Relaxed structures: VMo2NbO8

In VMo2NbO8, every O atom was replaced by S or Se. Each began in the structure of VMo2NbO8, and the atoms and the lattice relaxed within its symmetry.

VMo2NbS8 (P2/m), unstable to distortion according to a learned potential, relaxed in PBEsol (Quantum ESPRESSO):
{"group": "P2/m", "cell": {"a": 5.989, "b": 3.152, "c": 10.526, "beta": 90.41}, "sites": [["Mo", "2n", 0.4978, 0.5, 0.243], ["Nb", "1c", 0, 0, 0.5], ["S", "2m", 0.3532, 0, 0.9037], ["S", "2m", 0.3587, 0, 0.3924], ["S", "2n", 0.1448, 0.5, 0.139], ["S", "2n", 0.1511, 0.5, 0.6523], ["V", "1a", 0, 0, 0]]}

VMo2NbSe8 (P2/m), unstable to distortion according to a learned potential, relaxed in PBEsol (Quantum ESPRESSO):
{"group": "P2/m", "cell": {"a": 6.305, "b": 3.264, "c": 11.122, "beta": 90.26}, "sites": [["Mo", "2n", 0.4987, 0.5, 0.2441], ["Nb", "1c", 0, 0, 0.5], ["Se", "2m", 0.3515, 0, 0.9045], ["Se", "2m", 0.3588, 0, 0.3954], ["Se", "2n", 0.1438, 0.5, 0.1427], ["Se", "2n", 0.1486, 0.5, 0.6552], ["V", "1a", 0, 0, 0]]}
